Relaxed structures: Al4C3

In Al4C3, one Al atom in 28 (4-fold site) was replaced by Rh, W or Re. All runs used one cell of 49 atoms, in which the atoms and the lattice relaxed.

Al4C3 (R-3m), relaxed in HSE03:
{"group": "R-3m", "cell": {"a": 3.334, "c": 24.945}, "sites": [["Al", "6c", 0, 0, 0.13], ["Al", "6c", 0, 0, 0.2935], ["C", "3a", 0, 0, 0], ["C", "6c", 0, 0, 0.2168]]}

Rh substituting for Al (4-fold site) in Al4C3 (R-3m), 1 in 28, relaxed in r2SCAN (doubtful: the result may have an error that comes from the set-up or the analysis):
{"group": "R3", "cell": {"a": 8.797, "c": 25.298}, "sites": [["Al", "3a", 0, 0, 0.1248], ["Al", "3a", 0, 0, 0.2946], ["Al", "3a", 0, 0, 0.7012], ["Al", "9b", 0.0448, 0.8183, 0.7976], ["Al", "9b", 0.0458, 0.8155, 0.9616], ["Al", "9b", 0.0477, 0.813, 0.5348], ["Al", "9b", 0.0481, 0.8067, 0.3731], ["Al", "9b", 0.1398, 0.4241, 0.2928], ["Al", "9b", 0.1417, 0.4244, 0.7079], ["Al", "9b", 0.1432, 0.4285, 0.1285], ["Al", "9b", 0.1438, 0.4333, 0.8672], ["C", "3a", 0, 0, 0.0093], ["C", "3a", 0, 0, 0.2182], ["C", "3a", 0, 0, 0.7749], ["C", "9b", 0.0484, 0.8084, 0.4497], ["C", "9b", 0.0489, 0.8058, 0.8841], ["C", "9b", 0.0496, 0.8083, 0.6649], ["C", "9b", 0.1414, 0.4277, 0.0008], ["C", "9b", 0.1422, 0.4254, 0.7841], ["C", "9b", 0.1427, 0.4272, 0.2165], ["Rh", "3a", 0, 0, 0.8867]]}

Rh substituting for Al (4-fold site) in Al4C3 (R-3m), 1 in 28, relaxed in PBEsol (doubtful: the result may have an error that comes from the set-up or the analysis):
{"group": "R3", "cell": {"a": 8.795, "c": 25.329}, "sites": [["Al", "3a", 0, 0, 0.2991], ["Al", "3a", 0, 0, 0.7052], ["Al", "3a", 0, 0, 0.8756], ["Al", "9b", 0.0442, 0.2334, 0.7994], ["Al", "9b", 0.0481, 0.2382, 0.5384], ["Al", "9b", 0.0492, 0.2431, 0.3739], ["Al", "9b", 0.0512, 0.2431, 0.9588], ["Al", "9b", 0.1395, 0.7146, 0.2935], ["Al", "9b", 0.1463, 0.7144, 0.1317], ["Al", "9b", 0.1494, 0.7127, 0.7051], ["Al", "9b", 0.1518, 0.7112, 0.869], ["C", "3a", 0, 0, 0.2253], ["C", "3a", 0, 0, 0.7817], ["C", "3a", 0, 0, 0.9907], ["C", "9b", 0.0471, 0.239, 0.6658], ["C", "9b", 0.049, 0.2397, 0.4502], ["C", "9b", 0.0506, 0.2415, 0.8824], ["C", "9b", 0.1401, 0.7154, 0.7827], ["C", "9b", 0.1415, 0.7151, 0.2168], ["C", "9b", 0.1415, 0.7163, 0.002], ["Rh", "3a", 0, 0, 0.1136]]}

Rh substituting for Al (4-fold site) in Al4C3 (R-3m), 1 in 28, relaxed in r2SCAN+D3(BJ) (doubtful: the result may have an error that comes from the set-up or the analysis):
{"group": "R3", "cell": {"a": 8.766, "c": 25.199}, "sites": [["Al", "3a", 0, 0, 0.2988], ["Al", "3a", 0, 0, 0.7054], ["Al", "3a", 0, 0, 0.8752], ["Al", "9b", 0.0438, 0.2334, 0.7995], ["Al", "9b", 0.048, 0.2382, 0.5382], ["Al", "9b", 0.0492, 0.2426, 0.3739], ["Al", "9b", 0.0508, 0.2426, 0.9588], ["Al", "9b", 0.14, 0.7147, 0.2936], ["Al", "9b", 0.1463, 0.7143, 0.1319], ["Al", "9b", 0.149, 0.7126, 0.7051], ["Al", "9b", 0.1515, 0.7114, 0.8691], ["C", "3a", 0, 0, 0.225], ["C", "3a", 0, 0, 0.7819], ["C", "3a", 0, 0, 0.9906], ["C", "9b", 0.047, 0.2389, 0.6659], ["C", "9b", 0.0488, 0.2395, 0.4502], ["C", "9b", 0.0502, 0.2413, 0.8825], ["C", "9b", 0.139, 0.7157, 0.7825], ["C", "9b", 0.1416, 0.715, 0.217], ["C", "9b", 0.1416, 0.7162, 0.0018], ["Rh", "3a", 0, 0, 0.1134]]}

Rh substituting for Al (4-fold site) in Al4C3 (R-3m), 1 in 28, relaxed in HSE06 (doubtful: the result may have an error that comes from the set-up or the analysis):
{"group": "R3", "cell": {"a": 8.782, "c": 25.284}, "sites": [["Al", "3a", 0, 0, 0.2992], ["Al", "3a", 0, 0, 0.7055], ["Al", "3a", 0, 0, 0.8745], ["Al", "9b", 0.0445, 0.2341, 0.7993], ["Al", "9b", 0.0483, 0.2383, 0.5381], ["Al", "9b", 0.0492, 0.2428, 0.374], ["Al", "9b", 0.0509, 0.2423, 0.9588], ["Al", "9b", 0.1404, 0.7152, 0.2934], ["Al", "9b", 0.1461, 0.7147, 0.1317], ["Al", "9b", 0.1479, 0.7129, 0.7049], ["Al", "9b", 0.1519, 0.7114, 0.8694], ["C", "3a", 0, 0, 0.2256], ["C", "3a", 0, 0, 0.7819], ["C", "3a", 0, 0, 0.9918], ["C", "9b", 0.047, 0.2388, 0.6658], ["C", "9b", 0.0492, 0.2396, 0.4502], ["C", "9b", 0.0503, 0.2411, 0.8826], ["C", "9b", 0.1406, 0.7154, 0.7822], ["C", "9b", 0.1415, 0.716, 0.0019], ["C", "9b", 0.1417, 0.7153, 0.2169], ["Rh", "3a", 0, 0, 0.1145]]}

Rh substituting for Al (4-fold site) in Al4C3 (R-3m), 1 in 28, relaxed in HSE03 (doubtful: the result may have an error that comes from the set-up or the analysis):
{"group": "R3", "cell": {"a": 8.786, "c": 25.297}, "sites": [["Al", "3a", 0, 0, 0.2992], ["Al", "3a", 0, 0, 0.7054], ["Al", "3a", 0, 0, 0.8746], ["Al", "9b", 0.0445, 0.234, 0.7993], ["Al", "9b", 0.0483, 0.2383, 0.5381], ["Al", "9b", 0.0492, 0.2428, 0.374], ["Al", "9b", 0.0509, 0.2423, 0.9588], ["Al", "9b", 0.1404, 0.7152, 0.2934], ["Al", "9b", 0.1461, 0.7147, 0.1317], ["Al", "9b", 0.1479, 0.7129, 0.7049], ["Al", "9b", 0.1519, 0.7114, 0.8693], ["C", "3a", 0, 0, 0.2256], ["C", "3a", 0, 0, 0.7818], ["C", "3a", 0, 0, 0.9917], ["C", "9b", 0.047, 0.2388, 0.6658], ["C", "9b", 0.0492, 0.2396, 0.4502], ["C", "9b", 0.0503, 0.2411, 0.8826], ["C", "9b", 0.1405, 0.7154, 0.7822], ["C", "9b", 0.1415, 0.7161, 0.0019], ["C", "9b", 0.1417, 0.7153, 0.2169], ["Rh", "3a", 0, 0, 0.1144]]}

W substituting for Al (4-fold site) in Al4C3 (R-3m), 1 in 28, spin-polarized, relaxed in r2SCAN:
{"group": "R3", "cell": {"a": 8.869, "c": 24.841}, "sites": [["Al", "3a", 0, 0, 0.2909], ["Al", "3a", 0, 0, 0.7068], ["Al", "3a", 0, 0, 0.8711], ["Al", "9b", 0.042, 0.2332, 0.7979], ["Al", "9b", 0.0459, 0.2363, 0.373], ["Al", "9b", 0.0467, 0.238, 0.5381], ["Al", "9b", 0.0487, 0.2393, 0.9614], ["Al", "9b", 0.1393, 0.7164, 0.7063], ["Al", "9b", 0.1419, 0.7148, 0.8685], ["Al", "9b", 0.1433, 0.7146, 0.2938], ["Al", "9b", 0.1449, 0.7103, 0.1314], ["C", "3a", 0, 0, 0.0033], ["C", "3a", 0, 0, 0.2121], ["C", "3a", 0, 0, 0.784], ["C", "9b", 0.0446, 0.237, 0.4502], ["C", "9b", 0.0467, 0.2372, 0.6669], ["C", "9b", 0.0471, 0.2377, 0.8843], ["C", "9b", 0.1315, 0.7176, 0.7837], ["C", "9b", 0.1427, 0.7137, 0.2169], ["C", "9b", 0.1437, 0.7129, 0.9993], ["W", "3a", 0, 0, 0.1166]]}

W substituting for Al (4-fold site) in Al4C3 (R-3m), 1 in 28, spin-polarized, relaxed in PBEsol:
{"group": "R3", "cell": {"a": 8.869, "c": 24.858}, "sites": [["Al", "3a", 0, 0, 0.2905], ["Al", "3a", 0, 0, 0.7066], ["Al", "3a", 0, 0, 0.8712], ["Al", "9b", 0.042, 0.2334, 0.7975], ["Al", "9b", 0.0457, 0.2361, 0.3728], ["Al", "9b", 0.0468, 0.2381, 0.5383], ["Al", "9b", 0.0483, 0.2391, 0.9614], ["Al", "9b", 0.1397, 0.7161, 0.7061], ["Al", "9b", 0.1409, 0.715, 0.8691], ["Al", "9b", 0.1434, 0.7148, 0.2939], ["Al", "9b", 0.1453, 0.7108, 0.1311], ["C", "3a", 0, 0, 0.0036], ["C", "3a", 0, 0, 0.2112], ["C", "3a", 0, 0, 0.7839], ["C", "9b", 0.045, 0.2371, 0.4502], ["C", "9b", 0.047, 0.2375, 0.8841], ["C", "9b", 0.047, 0.2373, 0.6669], ["C", "9b", 0.1331, 0.717, 0.7839], ["C", "9b", 0.1429, 0.7138, 0.2168], ["C", "9b", 0.1439, 0.7129, 0.9991], ["W", "3a", 0, 0, 0.1193]]}

W substituting for Al (4-fold site) in Al4C3 (R-3m), 1 in 28, spin-polarized, relaxed in r2SCAN+D3(BJ):
{"group": "R3", "cell": {"a": 8.837, "c": 24.748}, "sites": [["Al", "3a", 0, 0, 0.1288], ["Al", "3a", 0, 0, 0.2932], ["Al", "3a", 0, 0, 0.7091], ["Al", "9b", 0.0436, 0.8116, 0.5353], ["Al", "9b", 0.0481, 0.8101, 0.3728], ["Al", "9b", 0.0481, 0.8086, 0.7981], ["Al", "9b", 0.0497, 0.8056, 0.9604], ["Al", "9b", 0.1419, 0.4286, 0.1285], ["Al", "9b", 0.1422, 0.4335, 0.8688], ["Al", "9b", 0.1428, 0.4275, 0.7052], ["Al", "9b", 0.1429, 0.4303, 0.2937], ["C", "3a", 0, 0, 0.216], ["C", "3a", 0, 0, 0.7879], ["C", "3a", 0, 0, 0.9968], ["C", "9b", 0.0462, 0.8104, 0.6673], ["C", "9b", 0.047, 0.8094, 0.4497], ["C", "9b", 0.0509, 0.798, 0.8829], ["C", "9b", 0.1409, 0.4297, 0.2164], ["C", "9b", 0.1428, 0.429, 0.7824], ["C", "9b", 0.1429, 0.4295, 0.9998], ["W", "3a", 0, 0, 0.8835]]}

W substituting for Al (4-fold site) in Al4C3 (R-3m), 1 in 28, spin-polarized, relaxed in HSE03:
{"group": "R3", "cell": {"a": 8.862, "c": 24.823}, "sites": [["Al", "3a", 0, 0, 0.1288], ["Al", "3a", 0, 0, 0.2935], ["Al", "3a", 0, 0, 0.709], ["Al", "9b", 0.0441, 0.8118, 0.5355], ["Al", "9b", 0.0484, 0.8078, 0.7976], ["Al", "9b", 0.0487, 0.8108, 0.3729], ["Al", "9b", 0.0499, 0.8046, 0.9609], ["Al", "9b", 0.142, 0.4285, 0.1286], ["Al", "9b", 0.142, 0.4268, 0.7051], ["Al", "9b", 0.1423, 0.4334, 0.869], ["Al", "9b", 0.1437, 0.4305, 0.2939], ["C", "3a", 0, 0, 0.2162], ["C", "3a", 0, 0, 0.7878], ["C", "3a", 0, 0, 0.9955], ["C", "9b", 0.0462, 0.8103, 0.6675], ["C", "9b", 0.0471, 0.8096, 0.4499], ["C", "9b", 0.0506, 0.7995, 0.8832], ["C", "9b", 0.1412, 0.4295, 0.2166], ["C", "9b", 0.1429, 0.4292, 0.7824], ["C", "9b", 0.143, 0.4295, 0.9999], ["W", "3a", 0, 0, 0.8805]]}

Re substituting for Al (4-fold site) in Al4C3 (R-3m), 1 in 28, relaxed in r2SCAN:
{"group": "R3", "cell": {"a": 8.856, "c": 24.852}, "sites": [["Al", "3a", 0, 0, 0.1285], ["Al", "3a", 0, 0, 0.2931], ["Al", "3a", 0, 0, 0.7093], ["Al", "9b", 0.0445, 0.812, 0.535], ["Al", "9b", 0.0477, 0.8091, 0.3728], ["Al", "9b", 0.0477, 0.8097, 0.7987], ["Al", "9b", 0.0497, 0.8076, 0.9597], ["Al", "9b", 0.1421, 0.4331, 0.8685], ["Al", "9b", 0.1423, 0.4265, 0.7054], ["Al", "9b", 0.1423, 0.4287, 0.1282], ["Al", "9b", 0.1438, 0.4304, 0.2935], ["C", "3a", 0, 0, 0.2159], ["C", "3a", 0, 0, 0.788], ["C", "3a", 0, 0, 0.9979], ["C", "9b", 0.0468, 0.8108, 0.6673], ["C", "9b", 0.0473, 0.8094, 0.4496], ["C", "9b", 0.0506, 0.7992, 0.8827], ["C", "9b", 0.1416, 0.4294, 0.2163], ["C", "9b", 0.1424, 0.4293, 0.9997], ["C", "9b", 0.1427, 0.4288, 0.7824], ["Re", "3a", 0, 0, 0.8875]]}

Re substituting for Al (4-fold site) in Al4C3 (R-3m), 1 in 28, relaxed in PBEsol:
{"group": "R3", "cell": {"a": 8.857, "c": 24.867}, "sites": [["Al", "3a", 0, 0, 0.2899], ["Al", "3a", 0, 0, 0.7069], ["Al", "3a", 0, 0, 0.8716], ["Al", "9b", 0.0423, 0.2338, 0.7979], ["Al", "9b", 0.0464, 0.2359, 0.3729], ["Al", "9b", 0.0471, 0.238, 0.5387], ["Al", "9b", 0.0488, 0.2395, 0.9613], ["Al", "9b", 0.1412, 0.7163, 0.7068], ["Al", "9b", 0.1421, 0.7146, 0.8684], ["Al", "9b", 0.1426, 0.7143, 0.294], ["Al", "9b", 0.1456, 0.7116, 0.1314], ["C", "3a", 0, 0, 0.0024], ["C", "3a", 0, 0, 0.2106], ["C", "3a", 0, 0, 0.7842], ["C", "9b", 0.0459, 0.2374, 0.4503], ["C", "9b", 0.0468, 0.2375, 0.667], ["C", "9b", 0.0471, 0.2377, 0.8842], ["C", "9b", 0.1339, 0.7168, 0.7842], ["C", "9b", 0.1429, 0.7141, 0.2171], ["C", "9b", 0.1443, 0.7134, 0.9991], ["Re", "3a", 0, 0, 0.1144]]}

Re substituting for Al (4-fold site) in Al4C3 (R-3m), 1 in 28, relaxed in r2SCAN+D3(BJ):
{"group": "R3", "cell": {"a": 8.825, "c": 24.76}, "sites": [["Al", "3a", 0, 0, 0.1285], ["Al", "3a", 0, 0, 0.2931], ["Al", "3a", 0, 0, 0.7093], ["Al", "9b", 0.0445, 0.8119, 0.535], ["Al", "9b", 0.0477, 0.8092, 0.3727], ["Al", "9b", 0.0477, 0.8097, 0.7986], ["Al", "9b", 0.0496, 0.8074, 0.9598], ["Al", "9b", 0.142, 0.4331, 0.8685], ["Al", "9b", 0.1423, 0.4287, 0.1282], ["Al", "9b", 0.1424, 0.4266, 0.7054], ["Al", "9b", 0.1438, 0.4304, 0.2936], ["C", "3a", 0, 0, 0.2159], ["C", "3a", 0, 0, 0.7879], ["C", "3a", 0, 0, 0.998], ["C", "9b", 0.0468, 0.8108, 0.6673], ["C", "9b", 0.0473, 0.8093, 0.4495], ["C", "9b", 0.0507, 0.799, 0.8827], ["C", "9b", 0.1415, 0.4294, 0.2163], ["C", "9b", 0.1425, 0.4293, 0.9997], ["C", "9b", 0.1427, 0.4288, 0.7824], ["Re", "3a", 0, 0, 0.8875]]}

Re substituting for Al (4-fold site) in Al4C3 (R-3m), 1 in 28, relaxed in HSE06:
{"group": "R3", "cell": {"a": 8.842, "c": 24.823}, "sites": [["Al", "3a", 0, 0, 0.2904], ["Al", "3a", 0, 0, 0.7069], ["Al", "3a", 0, 0, 0.8714], ["Al", "9b", 0.0425, 0.2337, 0.798], ["Al", "9b", 0.0467, 0.2361, 0.3732], ["Al", "9b", 0.0471, 0.2381, 0.5384], ["Al", "9b", 0.0491, 0.2399, 0.9613], ["Al", "9b", 0.1399, 0.7165, 0.7069], ["Al", "9b", 0.1427, 0.7146, 0.2938], ["Al", "9b", 0.1432, 0.7145, 0.8679], ["Al", "9b", 0.1451, 0.7113, 0.1316], ["C", "3a", 0, 0, 0.003], ["C", "3a", 0, 0, 0.2119], ["C", "3a", 0, 0, 0.7841], ["C", "9b", 0.0455, 0.2373, 0.4503], ["C", "9b", 0.0466, 0.2374, 0.6669], ["C", "9b", 0.0472, 0.2377, 0.8844], ["C", "9b", 0.1329, 0.7173, 0.7839], ["C", "9b", 0.1427, 0.7141, 0.2171], ["C", "9b", 0.144, 0.7134, 0.9994], ["Re", "3a", 0, 0, 0.1126]]}

Re substituting for Al (4-fold site) in Al4C3 (R-3m), 1 in 28, relaxed in HSE03:
{"group": "R3", "cell": {"a": 8.846, "c": 24.836}, "sites": [["Al", "3a", 0, 0, 0.1286], ["Al", "3a", 0, 0, 0.2931], ["Al", "3a", 0, 0, 0.7096], ["Al", "9b", 0.0447, 0.8118, 0.5351], ["Al", "9b", 0.0478, 0.8098, 0.7987], ["Al", "9b", 0.048, 0.8094, 0.3729], ["Al", "9b", 0.0499, 0.8066, 0.9597], ["Al", "9b", 0.1421, 0.433, 0.8686], ["Al", "9b", 0.1424, 0.4286, 0.1282], ["Al", "9b", 0.1425, 0.4267, 0.7054], ["Al", "9b", 0.1439, 0.4306, 0.2935], ["C", "3a", 0, 0, 0.2159], ["C", "3a", 0, 0, 0.7881], ["C", "3a", 0, 0, 0.997], ["C", "9b", 0.0467, 0.8107, 0.6673], ["C", "9b", 0.0474, 0.8094, 0.4496], ["C", "9b", 0.0506, 0.7997, 0.8828], ["C", "9b", 0.1416, 0.4294, 0.2164], ["C", "9b", 0.1425, 0.4293, 0.9997], ["C", "9b", 0.1428, 0.4289, 0.7823], ["Re", "3a", 0, 0, 0.8872]]}
